Relaxed structures from a DFT study of interstitial Au in TiO2 (I41/amd)

They can include metastable forms and reference structures, such as a clean host or a free molecule. Learned potentials proposed many of the starting structures, and made any amorphous part.

A periodic cell (AuO48Ti24, charge +3), relaxed in r2SCAN:
73
Lattice="0 0 9.58 -7.5551 7.5551 0 -9.4438 -1.8888 4.79" pbc="T T T"
Ti -3.724 2.896 1.195
Ti -7.408 6.766 1.197
O -9.45 6.7 1.425
O -5.614 2.803 1.603
O -7.574 2.796 3.14
O -11.313 6.648 3.138
O -7.581 6.631 3.137
O -3.768 2.866 3.19
Ti -5.682 -0.938 3.606
Ti -9.437 2.794 3.63
Ti -5.652 2.822 3.603
Ti -9.456 6.636 3.634
O -9.471 0.939 3.983
O -5.662 0.943 3.993
O -1.866 0.947 3.986
O -13.166 4.729 3.995
O -9.435 4.721 4.004
O -5.713 4.713 3.992
O -9.387 -0.889 5.583
O -5.669 -0.935 5.575
O -9.448 2.839 5.559
O -5.684 2.829 5.573
O -13.225 2.853 5.569
O -9.464 6.607 5.562
Ti -5.667 0.945 5.985
Ti -1.911 0.914 6.003
Ti -9.42 0.978 6.011
Ti -13.19 4.749 5.961
Ti -9.445 4.72 5.989
Ti -5.701 4.697 5.956
O -11.317 0.944 6.399
O -3.786 0.944 6.395
O -7.551 0.97 6.396
O -11.333 4.737 6.407
O -7.561 4.728 6.408
O -15.061 4.762 6.388
O -5.664 0.94 7.974
O -1.894 0.883 7.976
O -9.436 0.988 7.977
O -13.228 4.707 7.989
O -9.442 4.715 7.962
O -5.66 4.739 7.986
Ti -11.371 4.729 8.338
Ti -7.516 4.714 8.34
Ti -11.327 0.942 8.365
Ti -7.543 0.93 8.364
Ti -3.78 0.964 8.359
Ti -15.118 4.715 8.392
O -7.583 -0.955 8.776
O -3.739 2.844 8.776
O -11.349 2.854 8.828
O -7.516 2.852 8.825
O -11.373 6.593 8.827
O -7.548 6.589 8.833
O -11.391 0.895 10.372
O -7.527 0.892 10.365
O -3.811 1.005 10.365
O -15.124 4.707 10.359
O -11.423 4.727 10.531
O -7.463 4.722 10.538
Ti -7.612 -1 10.772
Ti -3.944 -0.774 10.769
Ti -11.487 2.687 10.769
Ti -7.398 2.672 10.774
Au -9.449 4.726 10.769
O -9.444 2.741 11.003
O -9.464 -0.929 11.188
O -5.724 -0.908 11.184
O -13.277 2.798 11.175
O -11.309 2.826 12.712
O -7.564 -0.986 12.769
Ti -9.449 -0.951 13.154
Ti -13.217 2.839 13.18

A periodic cell (AuO48Ti24, charge +1), relaxed in r2SCAN:
73
Lattice="0 0 9.58 -7.5551 7.5551 0 -9.4438 -1.8888 4.79" pbc="T T T"
Ti -3.77 2.864 1.178
Ti -7.524 6.733 1.216
O -5.659 2.798 1.602
O -9.443 7.056 1.67
O -3.769 2.84 3.163
O -7.551 2.867 3.176
O -7.551 6.534 3.171
O -11.334 6.559 3.173
Ti -5.679 -0.952 3.586
Ti -9.442 2.799 3.576
Ti -5.653 2.826 3.581
Ti -9.445 6.642 3.577
O -9.469 0.925 4.005
O -5.661 0.937 3.977
O -1.85 0.954 4.015
O -13.243 4.716 3.992
O -9.438 4.718 3.952
O -5.637 4.711 3.99
O -9.307 -0.91 5.556
O -5.689 -0.939 5.564
O -13.25 2.834 5.574
O -9.458 2.829 5.559
O -5.663 2.822 5.566
O -9.45 6.613 5.564
Ti -9.45 4.721 5.926
Ti -5.666 0.938 5.97
Ti -1.895 0.913 5.986
Ti -9.433 0.973 5.984
Ti -13.231 4.732 5.958
Ti -5.668 4.697 5.954
O -11.332 0.904 6.373
O -3.786 0.907 6.388
O -7.551 0.99 6.387
O -11.352 4.739 6.361
O -7.545 4.726 6.361
O -15.101 4.778 6.396
O -9.444 4.701 7.854
O -9.443 0.945 7.97
O -5.665 0.932 7.956
O -1.885 0.924 7.973
O -13.213 4.702 7.964
O -5.676 4.714 7.965
Ti -11.348 4.716 8.324
Ti -7.54 4.722 8.324
Ti -11.331 0.937 8.353
Ti -7.548 0.943 8.353
Ti -3.779 0.936 8.352
Ti -15.109 4.713 8.371
O -7.587 -0.961 8.763
O -11.293 2.834 8.807
O -7.587 2.834 8.807
O -3.741 2.836 8.766
O -11.302 6.595 8.807
O -7.598 6.595 8.807
O -11.482 0.906 10.347
O -7.431 0.899 10.336
O -3.9 0.979 10.334
O -15.093 4.713 10.362
O -11.473 4.72 10.422
O -7.409 4.719 10.429
Au -9.445 4.718 10.508
Ti -7.564 -0.987 10.756
Ti -11.379 2.702 10.793
Ti -7.509 2.699 10.792
Ti -11.386 6.732 10.794
O -9.446 -0.897 11.163
O -5.678 -0.917 11.184
O -9.451 2.381 11.237
O -13.239 2.784 11.185
O -7.56 -0.98 12.743
O -11.338 2.894 12.751
Ti -9.442 -0.945 13.147
Ti -13.227 2.828 13.16

A periodic cell (AuO48Ti24, charge +2, atomic moments summing to 0.9 μB), relaxed in r2SCAN:
73
Lattice="0 0 9.58 -7.5551 7.5551 0 -9.4438 -1.8888 4.79" pbc="T T T"
Ti -3.739 2.878 1.194
Ti -7.437 6.737 1.196
O -9.448 6.808 1.533
O -5.626 2.778 1.61
O -7.563 6.586 3.15
O -7.561 2.837 3.153
O -3.767 2.865 3.187
O -11.326 6.603 3.152
Ti -5.68 -0.941 3.604
Ti -9.44 2.807 3.611
Ti -5.652 2.825 3.601
Ti -9.448 6.635 3.613
O -9.468 0.944 3.988
O -5.662 0.943 3.994
O -1.864 0.944 3.989
O -13.199 4.725 3.997
O -9.437 4.721 4.012
O -5.683 4.715 3.995
O -9.362 -0.898 5.572
O -5.662 -0.935 5.575
O -13.244 2.847 5.578
O -9.449 2.836 5.567
O -5.689 2.828 5.574
O -9.458 6.613 5.568
Ti -5.668 0.945 5.984
Ti -1.91 0.921 5.998
Ti -9.423 0.975 6
Ti -13.197 4.744 5.968
Ti -9.448 4.723 5.984
Ti -5.698 4.701 5.966
O -11.323 0.927 6.389
O -3.787 0.938 6.394
O -7.551 0.97 6.394
O -11.335 4.734 6.398
O -7.559 4.73 6.399
O -15.07 4.799 6.398
O -5.665 0.939 7.974
O -1.893 0.917 7.971
O -9.438 0.959 7.972
O -13.221 4.7 7.979
O -9.443 4.715 7.952
O -5.666 4.74 7.979
Ti -11.326 0.939 8.365
Ti -7.547 0.932 8.366
Ti -3.779 0.958 8.363
Ti -15.108 4.714 8.392
Ti -11.358 4.724 8.355
Ti -7.528 4.721 8.356
O -7.585 -0.956 8.781
O -11.306 2.839 8.816
O -7.559 2.84 8.812
O -3.739 2.844 8.781
O -11.327 6.603 8.815
O -7.587 6.604 8.818
O -11.418 0.904 10.36
O -7.5 0.904 10.357
O -3.839 0.99 10.357
O -15.101 4.712 10.369
O -11.531 4.724 10.433
O -7.361 4.726 10.438
Ti -7.598 -0.985 10.772
Ti -11.459 2.715 10.772
Ti -7.431 2.706 10.772
Au -9.451 4.729 10.773
Ti -11.466 6.744 10.773
O -9.447 2.64 11.106
O -9.458 -0.913 11.179
O -5.713 -0.882 11.193
O -13.268 2.762 11.185
O -11.325 2.864 12.727
O -7.565 -0.987 12.767
Ti -9.448 -0.941 13.155
Ti -13.226 2.836 13.18

A periodic cell (AuO96Ti48, charge +3), relaxed in r2SCAN:
145
Lattice="0 -7.5551 9.58 0 7.5551 9.58 -11.3326 -7.5551 0" pbc="T T T"
O -3.869 -2.835 0.968
Ti -11.176 -8.344 1.198
Ti -7.619 -4.72 1.188
O -1.892 -0.856 1.427
O -5.723 -4.762 1.607
O -3.759 -4.755 3.147
O -3.759 -0.906 3.148
O -0.026 -0.905 3.147
O -7.566 -4.709 3.197
Ti -9.426 -8.489 3.618
Ti -9.454 -4.714 3.607
Ti -5.694 -4.717 3.62
Ti -1.895 -0.901 3.666
O -9.454 -6.602 4
O -5.66 -6.607 3.999
O -5.635 -2.828 3.988
O -1.89 -2.832 3.999
O -1.891 0.965 4.002
O -9.444 -8.493 5.575
O -9.447 -4.716 5.587
O -5.672 -4.718 5.577
O -1.891 -4.737 5.571
O -5.671 -0.939 5.577
O -1.892 -0.929 5.574
O -1.891 2.844 5.588
Ti -9.453 -10.381 5.975
Ti -9.432 -6.597 5.986
Ti -5.682 -6.613 5.986
Ti -9.399 -2.826 5.974
Ti -5.66 -2.828 5.979
Ti -1.89 -2.835 5.976
Ti -1.891 0.986 6.006
O -7.557 -6.607 6.391
O -3.779 -6.607 6.393
O -11.319 -2.83 6.403
O -7.544 -2.829 6.389
O -3.774 -2.832 6.373
O -0.006 -2.831 6.371
O -3.779 0.944 6.394
O -0.002 0.944 6.393
O -1.889 -2.835 7.949
O -9.456 -10.385 7.961
O -1.89 -6.663 7.977
O -9.444 -6.596 7.972
O -5.668 -6.622 7.972
O -9.423 -2.83 7.981
O -5.656 -2.832 7.964
O -5.669 0.957 7.972
O -1.89 0.996 7.98
O -1.891 4.721 7.968
Ti -11.326 -6.625 8.349
Ti -3.786 -6.596 8.35
Ti -11.284 -2.832 8.307
Ti -3.772 -2.834 8.348
Ti -0.006 -2.833 8.344
Ti -7.582 -10.388 8.387
Ti -7.556 -6.61 8.387
Ti -7.529 -2.832 8.39
Ti -7.556 0.945 8.386
Ti -3.786 0.928 8.351
O -7.582 -8.499 8.789
O -3.816 -8.525 8.827
O -11.298 -4.697 8.827
O -7.53 -4.719 8.79
O -3.757 -4.724 8.769
O -0.02 -4.722 8.767
O -11.3 -0.967 8.826
O -7.529 -0.943 8.79
O -3.756 -0.945 8.77
O -0.021 -0.943 8.768
O -3.815 2.856 8.827
O -3.778 -2.835 10.349
O -0.004 -2.833 10.346
O -11.288 -14.114 10.362
O -7.553 -10.386 10.369
O -11.286 -6.663 10.364
O -7.557 -6.609 10.367
O -3.828 -6.562 10.365
O -7.562 -2.831 10.371
O -7.558 0.947 10.367
O -3.828 0.892 10.366
O -11.246 -2.833 10.548
Ti -7.619 -8.496 10.767
Ti -3.943 -8.348 10.778
Ti -11.172 -4.878 10.778
Ti -7.497 -4.72 10.767
Ti -3.768 -4.681 10.778
Ti -0.013 -4.679 10.775
Ti -3.769 -0.989 10.78
Ti -0.012 -0.989 10.777
Ti -7.498 -0.939 10.768
Ti -3.943 2.678 10.779
Au -1.891 4.72 10.775
O -1.891 2.742 11.007
O -9.46 -12.257 11.19
O -9.459 -8.516 11.19
O -5.723 -8.457 11.188
O -9.392 -4.763 11.186
O -5.655 -4.704 11.189
O -1.89 -4.724 11.178
O -5.656 -0.96 11.19
O -9.395 -0.899 11.186
O -1.891 -0.945 11.178
O -0.025 2.799 12.726
O -7.566 -8.503 12.777
O -7.551 -4.709 12.776
O -3.774 -4.704 12.759
O -0.008 -4.703 12.759
O -3.775 -0.96 12.76
O -0.008 -0.959 12.759
O -7.553 -0.947 12.776
Ti -9.454 -8.494 13.187
Ti -5.695 -8.491 13.201
Ti -9.423 -4.716 13.198
Ti -5.662 -4.717 13.186
Ti -1.89 -4.706 13.17
Ti -1.891 -0.963 13.171
Ti -5.665 -0.939 13.185
Ti -1.891 2.787 13.241
O -9.448 -10.382 13.59
O -9.454 -6.607 13.578
O -5.66 -6.604 13.58
O -9.48 -2.827 13.565
O -5.666 -2.828 13.587
O -1.889 -2.833 13.59
O -1.891 0.925 13.579
O -9.446 -8.494 15.166
O -9.443 -4.716 15.154
O -5.667 -4.716 15.165
O -1.89 -0.955 15.167
O -5.669 -0.94 15.165
Ti -9.433 -6.611 15.564
Ti -5.682 -6.597 15.567
Ti -5.715 -2.827 15.551
Ti -1.89 -2.834 15.58
Ti -1.892 0.904 15.583
O -7.557 -6.605 15.97
O -7.57 -2.828 15.966
O -3.794 -2.83 15.982
O -0.002 0.95 15.97
O -9.444 -6.623 17.55
O -5.691 -2.833 17.558
Ti -11.326 -6.596 17.927
Ti -3.83 -2.833 17.885
O -7.584 -4.72 18.368

A periodic cell (AuO96Ti48, charge +1), relaxed in r2SCAN:
145
Lattice="0 -7.5551 9.58 0 7.5551 9.58 -11.3326 -7.5551 0" pbc="T T T"
O -3.927 -2.834 0.859
Ti -11.287 -8.373 1.229
Ti -7.566 -4.728 1.194
O -5.683 -4.78 1.619
O -1.888 -0.502 1.683
O -11.328 -8.55 3.189
O -7.562 -4.727 3.19
O -3.783 -4.669 3.187
O -3.782 -0.994 3.189
Ti -9.43 -8.495 3.606
Ti -9.446 -4.715 3.59
Ti -5.682 -4.716 3.607
Ti -5.682 -0.944 3.609
Ti -1.889 -0.909 3.61
O -9.46 -6.605 3.996
O -5.65 -6.609 3.995
O -5.702 -2.831 4.004
O -1.889 -2.833 3.995
O -1.882 0.96 4.031
O -9.445 -8.492 5.584
O -9.435 -4.716 5.574
O -5.668 -4.722 5.585
O -1.891 -4.734 5.588
O -5.667 -0.939 5.586
O -1.891 -0.933 5.592
O -1.891 2.843 5.567
Ti -9.44 -10.382 5.983
Ti -9.436 -6.6 5.981
Ti -5.676 -6.614 5.98
Ti -9.425 -2.827 5.971
Ti -5.67 -2.831 5.987
Ti -1.888 -2.834 5.962
Ti -1.889 0.958 5.998
O -11.33 -10.384 6.376
O -11.331 -6.593 6.393
O -7.556 -6.61 6.388
O -3.781 -6.625 6.392
O -11.314 -2.83 6.378
O -7.552 -2.832 6.399
O -3.78 -2.834 6.377
O -3.78 0.96 6.394
O -1.887 -2.835 7.95
O -1.889 4.718 7.874
O -9.446 -10.387 7.974
O -9.44 -6.596 7.966
O -5.67 -6.626 7.966
O -1.889 -6.624 7.984
O -9.441 -2.833 7.972
O -5.662 -2.836 7.976
O -5.671 0.956 7.967
O -1.888 0.956 7.986
Ti -11.307 -2.828 8.333
Ti -0.007 -2.833 8.348
Ti -7.565 -10.392 8.386
Ti -11.325 -6.612 8.359
Ti -7.554 -6.614 8.383
Ti -3.784 -6.61 8.359
Ti -7.544 -2.837 8.386
Ti -3.767 -2.835 8.35
Ti -7.555 0.941 8.383
Ti -3.783 0.936 8.358
O -7.569 -8.503 8.787
O -3.745 -8.511 8.821
O -7.54 -4.724 8.787
O -3.755 -4.721 8.768
O -0.018 -4.718 8.768
O -3.756 -0.951 8.769
O -7.541 -0.948 8.788
O -0.02 -0.948 8.767
O -3.744 2.839 8.82
O -0.034 2.842 8.821
O -0.035 6.603 8.82
O -11.194 -14.123 10.347
O -11.191 -6.653 10.348
O -3.918 -6.57 10.347
O -3.919 0.9 10.348
O -7.508 -10.392 10.37
O -7.556 -6.614 10.365
O -11.18 -2.831 10.44
O -7.604 -2.835 10.37
O -3.758 -2.835 10.356
O -0.02 -2.833 10.354
O -7.554 0.941 10.365
Au -1.888 4.721 10.526
Ti -11.328 -12.248 10.769
Ti -11.331 -8.529 10.765
Ti -7.569 -8.503 10.774
Ti -3.832 -8.375 10.808
Ti -11.28 -4.848 10.806
Ti -7.54 -4.727 10.774
Ti -3.776 -4.696 10.766
Ti -3.78 -0.974 10.77
Ti -7.544 -0.946 10.774
Ti -3.827 2.704 10.806
O -9.44 -12.232 11.181
O -9.439 -8.549 11.181
O -5.682 -8.446 11.199
O -9.429 -4.778 11.198
O -1.888 -4.78 11.161
O -5.67 -4.676 11.179
O -5.671 -0.993 11.18
O -9.429 -0.884 11.199
O -1.888 -0.888 11.161
O -1.891 2.39 11.259
O -3.774 -4.72 12.749
O -0.003 -4.714 12.75
O -3.774 -0.948 12.749
O -0.003 -0.946 12.749
O -7.561 -8.491 12.77
O -11.328 -4.668 12.767
O -7.548 -4.726 12.768
O -7.549 -0.936 12.769
Ti -9.447 -8.495 13.169
Ti -9.43 -4.713 13.186
Ti -5.664 -4.719 13.167
Ti -1.89 -4.723 13.158
Ti -5.665 -0.943 13.167
Ti -1.887 -0.941 13.157
Ti -1.889 2.8 13.188
O -1.889 -2.833 13.535
O -9.447 -10.384 13.577
O -9.457 -6.607 13.575
O -5.652 -6.607 13.576
O -9.407 -2.828 13.582
O -5.661 -2.831 13.574
O -1.891 0.929 13.607
O -1.888 -0.954 15.146
O -9.436 -8.495 15.154
O -9.444 -4.719 15.163
O -5.675 -4.718 15.153
O -5.678 -0.943 15.152
Ti -5.687 -2.83 15.549
Ti -1.89 -2.834 15.53
Ti -9.438 -6.609 15.561
Ti -5.676 -6.601 15.563
Ti -1.89 0.929 15.575
O -7.556 -6.607 15.968
O -7.558 -2.83 15.977
O -3.797 -2.829 15.957
O 0.001 0.934 15.972
O -9.44 -6.627 17.546
O -5.669 -2.836 17.551
Ti -11.326 -6.603 17.937
Ti -3.803 -2.835 17.912
O -7.57 -4.724 18.367

A periodic cell (AuO96Ti48, charge +2, atomic moments summing to 0.9 μB), relaxed in r2SCAN:
145
Lattice="0 -7.5551 9.58 0 7.5551 9.58 -11.3326 -7.5551 0" pbc="T T T"
O -3.978 -2.834 0.862
Ti -11.203 -8.372 1.2
Ti -7.602 -4.725 1.194
O -1.89 -0.743 1.536
O -5.715 -4.793 1.618
O -7.566 -4.715 3.197
O -3.774 -4.712 3.16
O -3.773 -0.951 3.162
O -0.007 -0.95 3.16
Ti -9.425 -8.491 3.617
Ti -9.451 -4.714 3.603
Ti -5.69 -4.722 3.62
Ti -5.69 -0.94 3.62
Ti -1.891 -0.909 3.635
O -9.455 -6.603 4.002
O -5.655 -6.612 4.002
O -5.665 -2.831 3.998
O -1.888 -2.833 4.011
O -1.888 0.956 4.004
O -9.443 -8.495 5.582
O -9.444 -4.718 5.584
O -5.67 -4.721 5.585
O -1.891 -4.734 5.575
O -5.67 -0.942 5.585
O -1.891 -0.934 5.578
O -1.89 2.838 5.582
Ti -9.444 -10.384 5.984
Ti -9.435 -6.602 5.986
Ti -5.676 -6.615 5.988
Ti -9.419 -2.829 5.976
Ti -5.666 -2.832 5.988
Ti -1.888 -2.835 5.98
Ti -1.889 0.964 6
O -7.555 -6.61 6.392
O -3.779 -6.612 6.393
O -11.322 -2.831 6.398
O -7.55 -2.832 6.394
O -3.776 -2.833 6.382
O -0.001 -2.832 6.38
O -3.778 0.947 6.393
O 0 0.947 6.392
O -9.451 -10.387 7.97
O -9.442 -6.598 7.972
O -5.666 -6.624 7.973
O -1.889 -6.628 7.976
O -9.43 -2.83 7.974
O -5.657 -2.834 7.973
O -1.888 -2.834 7.959
O -5.667 0.956 7.973
O -1.888 0.961 7.978
O -1.889 4.72 7.958
Ti -11.294 -2.83 8.339
Ti -7.574 -10.391 8.386
Ti -11.327 -6.623 8.356
Ti -7.554 -6.613 8.384
Ti -3.781 -6.598 8.358
Ti -7.535 -2.834 8.387
Ti -3.771 -2.833 8.357
Ti -0.004 -2.832 8.354
Ti -7.554 0.943 8.383
Ti -3.782 0.93 8.358
O -7.576 -8.502 8.791
O -3.771 -8.509 8.817
O -7.534 -4.722 8.791
O -3.757 -4.72 8.774
O -0.017 -4.718 8.773
O -7.532 -0.946 8.791
O -3.756 -0.948 8.775
O -0.018 -0.946 8.773
O -3.77 2.841 8.816
O -0.007 2.843 8.815
O -0.009 6.604 8.815
O -11.253 -14.12 10.358
O -7.534 -10.39 10.373
O -11.254 -6.653 10.359
O -7.556 -6.612 10.365
O -3.859 -6.567 10.361
O -11.135 -2.83 10.441
O -7.579 -2.833 10.373
O -3.772 -2.834 10.358
O -0.007 -2.832 10.356
O -7.556 0.944 10.364
O -3.858 0.9 10.361
Ti -7.602 -8.499 10.774
Ti -3.912 -8.375 10.781
Ti -11.202 -4.844 10.779
Ti -7.51 -4.724 10.773
Ti -3.772 -4.689 10.775
Ti -0.006 -4.688 10.774
Ti -3.773 -0.977 10.777
Ti -0.006 -0.977 10.774
Ti -7.511 -0.942 10.773
Ti -3.912 2.709 10.78
Au -1.891 4.724 10.775
O -1.891 2.634 11.114
O -9.454 -12.25 11.19
O -9.454 -8.525 11.19
O -5.715 -8.429 11.198
O -9.399 -4.791 11.196
O -5.658 -4.696 11.188
O -1.889 -4.741 11.175
O -5.658 -0.97 11.189
O -9.399 -0.871 11.195
O -1.889 -0.927 11.176
O -0.008 2.843 12.74
O -7.565 -8.504 12.777
O -7.548 -4.715 12.776
O -3.773 -4.712 12.759
O -0.006 -4.71 12.759
O -3.773 -0.956 12.76
O -0.005 -0.954 12.759
O -7.548 -0.948 12.776
Ti -9.45 -8.498 13.184
Ti -9.425 -4.719 13.196
Ti -5.662 -4.718 13.182
Ti -1.889 -4.712 13.171
Ti -1.889 -0.958 13.171
Ti -5.663 -0.946 13.182
Ti -1.89 2.797 13.212
O -9.452 -10.385 13.585
O -9.455 -6.61 13.581
O -5.656 -6.606 13.583
O -9.447 -2.829 13.574
O -5.659 -2.832 13.583
O -1.888 -2.834 13.578
O -1.89 0.932 13.582
O -9.443 -8.496 15.164
O -9.442 -4.719 15.161
O -5.668 -4.72 15.163
O -1.889 -0.95 15.161
O -5.669 -0.943 15.163
Ti -9.435 -6.611 15.566
Ti -5.676 -6.603 15.569
Ti -5.693 -2.831 15.555
Ti -1.889 -2.835 15.571
Ti -1.89 0.922 15.577
O -7.556 -6.608 15.972
O -7.562 -2.832 15.973
O -3.789 -2.831 15.978
O 0 0.945 15.97
O -9.443 -6.624 17.551
O -5.681 -2.835 17.553
Ti -11.327 -6.596 17.934
Ti -3.818 -2.833 17.919
O -7.577 -4.722 18.37

A periodic cell (AuO48Ti24, charge +3), relaxed in HSE06:
73
Lattice="0 0 9.58 -7.5551 7.5551 0 -9.4438 -1.8888 4.79" pbc="T T T"
Ti -3.726 2.889 1.195
Ti -7.403 6.768 1.197
O -9.447 6.681 1.433
O -5.619 2.803 1.616
O -7.577 2.786 3.131
O -7.58 6.637 3.127
O -11.312 6.653 3.131
O -3.77 2.861 3.178
Ti -5.685 -0.936 3.608
Ti -9.439 2.79 3.637
Ti -5.651 2.824 3.607
Ti -9.457 6.647 3.64
O -9.463 0.939 3.995
O -5.661 0.944 4.006
O -1.869 0.951 3.998
O -13.174 4.729 4.009
O -9.437 4.723 4.014
O -5.703 4.716 4.007
O -9.447 2.836 5.549
O -9.391 -0.895 5.571
O -5.67 -0.937 5.564
O -13.225 2.848 5.562
O -5.683 2.83 5.563
O -9.462 6.61 5.55
Ti -5.667 0.944 5.985
Ti -1.911 0.918 6.004
Ti -9.42 0.973 6.01
Ti -13.195 4.747 5.96
Ti -9.444 4.721 5.988
Ti -5.695 4.696 5.957
O -11.32 0.946 6.407
O -3.785 0.945 6.405
O -7.552 0.966 6.405
O -11.335 4.736 6.418
O -7.557 4.725 6.418
O -15.065 4.766 6.4
O -9.444 4.715 7.95
O -5.667 0.939 7.96
O -1.895 0.895 7.961
O -9.439 0.981 7.961
O -13.229 4.708 7.975
O -5.661 4.734 7.974
Ti -11.379 4.731 8.331
Ti -7.512 4.716 8.331
Ti -11.33 0.944 8.36
Ti -7.547 0.93 8.36
Ti -3.782 0.965 8.356
Ti -15.116 4.719 8.397
O -7.579 -0.953 8.789
O -3.744 2.844 8.788
O -11.356 2.855 8.838
O -7.507 2.855 8.835
O -11.377 6.592 8.836
O -7.533 6.59 8.841
O -11.391 0.9 10.36
O -7.526 0.897 10.351
O -3.815 0.997 10.352
O -15.123 4.71 10.351
O -11.404 4.724 10.528
O -7.489 4.721 10.531
Ti -7.608 -0.998 10.772
Ti -3.945 -0.773 10.771
Ti -11.49 2.681 10.77
Ti -7.391 2.667 10.774
Au -9.448 4.726 10.771
O -9.444 2.766 11.012
O -9.46 -0.932 11.196
O -5.718 -0.906 11.195
O -13.271 2.795 11.188
O -11.31 2.809 12.704
O -7.565 -0.98 12.757
Ti -9.449 -0.947 13.15
Ti -13.219 2.838 13.186

A periodic cell (AuO48Ti24, charge +2, net moment 1 μB), relaxed in HSE06:
73
Lattice="0 0 9.58 -7.5551 7.5551 0 -9.4438 -1.8888 4.79" pbc="T T T"
Ti -3.74 2.875 1.194
Ti -7.429 6.741 1.196
O -9.445 6.797 1.543
O -5.63 2.782 1.623
O -7.562 2.825 3.145
O -11.328 6.612 3.143
O -7.56 6.595 3.141
O -3.768 2.858 3.175
Ti -5.682 -0.94 3.606
Ti -9.442 2.8 3.613
Ti -5.653 2.827 3.604
Ti -9.45 6.644 3.614
O -9.461 0.945 3.999
O -5.661 0.945 4.007
O -1.867 0.944 4
O -13.202 4.726 4.011
O -9.437 4.722 4.02
O -5.676 4.718 4.011
O -9.368 -0.902 5.56
O -5.664 -0.936 5.564
O -13.242 2.844 5.57
O -9.449 2.833 5.556
O -5.687 2.829 5.564
O -9.458 6.614 5.556
Ti -5.667 0.945 5.984
Ti -1.91 0.92 5.998
Ti -9.423 0.972 6
Ti -13.197 4.744 5.968
Ti -9.445 4.723 5.985
Ti -5.695 4.699 5.967
O -11.325 0.933 6.398
O -3.787 0.94 6.404
O -7.551 0.967 6.404
O -11.337 4.735 6.411
O -7.556 4.728 6.411
O -15.071 4.799 6.409
O -9.444 4.715 7.945
O -5.667 0.939 7.96
O -1.894 0.924 7.956
O -9.44 0.954 7.957
O -13.222 4.702 7.967
O -5.668 4.735 7.968
Ti -11.329 0.941 8.361
Ti -7.55 0.933 8.362
Ti -3.782 0.959 8.36
Ti -15.109 4.718 8.396
Ti -11.368 4.725 8.354
Ti -7.522 4.722 8.355
O -7.578 -0.955 8.793
O -11.316 2.837 8.824
O -7.546 2.84 8.822
O -3.746 2.845 8.792
O -11.335 6.606 8.823
O -7.57 6.607 8.826
O -11.417 0.906 10.349
O -7.504 0.908 10.345
O -3.841 0.985 10.344
O -15.104 4.715 10.36
O -11.52 4.721 10.423
O -7.377 4.725 10.425
Ti -7.595 -0.984 10.771
Ti -11.464 2.707 10.772
Ti -7.424 2.7 10.773
Au -9.447 4.725 10.773
Ti -11.469 6.748 10.773
O -9.447 2.655 11.12
O -9.455 -0.919 11.187
O -5.708 -0.881 11.203
O -13.265 2.764 11.198
O -11.329 2.846 12.719
O -7.567 -0.979 12.754
Ti -9.448 -0.939 13.152
Ti -13.226 2.837 13.184

A periodic cell (AuO48Ti24, charge +1), relaxed in HSE06:
73
Lattice="0 0 9.58 -7.5551 7.5551 0 -9.4438 -1.8888 4.79" pbc="T T T"
Ti -3.769 2.865 1.179
Ti -7.508 6.736 1.211
O -5.656 2.797 1.617
O -9.441 7.028 1.676
O -3.769 2.84 3.153
O -7.548 2.852 3.162
O -7.545 6.549 3.157
O -11.341 6.574 3.159
Ti -5.683 -0.95 3.588
Ti -9.444 2.795 3.576
Ti -5.653 2.828 3.585
Ti -9.445 6.645 3.574
O -9.466 0.926 4.019
O -5.661 0.939 3.991
O -1.853 0.952 4.022
O -13.24 4.719 4.006
O -9.437 4.717 3.967
O -5.637 4.713 4.005
O -9.325 -0.915 5.547
O -5.686 -0.94 5.554
O -13.251 2.833 5.565
O -9.457 2.826 5.551
O -5.664 2.821 5.556
O -9.45 6.611 5.553
Ti -9.447 4.719 5.932
Ti -5.666 0.938 5.971
Ti -1.897 0.91 5.983
Ti -9.433 0.972 5.985
Ti -13.227 4.734 5.958
Ti -5.666 4.694 5.956
O -11.333 0.915 6.385
O -3.787 0.911 6.398
O -7.551 0.983 6.398
O -11.354 4.733 6.377
O -7.538 4.721 6.377
O -15.095 4.78 6.41
O -9.444 4.705 7.848
O -5.667 0.933 7.945
O -9.444 0.938 7.956
O -1.889 0.93 7.956
O -13.212 4.703 7.954
O -5.676 4.715 7.956
Ti -3.781 0.941 8.35
Ti -11.356 4.716 8.323
Ti -7.533 4.722 8.324
Ti -11.332 0.937 8.351
Ti -7.55 0.941 8.35
Ti -15.108 4.715 8.375
O -7.581 -0.962 8.777
O -11.298 2.83 8.814
O -7.574 2.832 8.815
O -3.744 2.839 8.778
O -11.308 6.6 8.813
O -7.584 6.6 8.812
O -11.467 0.907 10.338
O -7.45 0.902 10.326
O -3.89 0.977 10.324
O -15.095 4.714 10.354
O -11.48 4.718 10.406
O -7.414 4.719 10.409
Au -9.445 4.717 10.498
Ti -7.566 -0.989 10.757
Ti -11.386 2.696 10.791
Ti -7.497 2.694 10.79
Ti -11.398 6.737 10.79
O -9.447 -0.909 11.174
O -5.681 -0.91 11.196
O -13.24 2.779 11.2
O -9.449 2.414 11.253
O -7.564 -0.976 12.733
O -11.342 2.876 12.738
Ti -9.445 -0.942 13.144
Ti -13.227 2.83 13.164
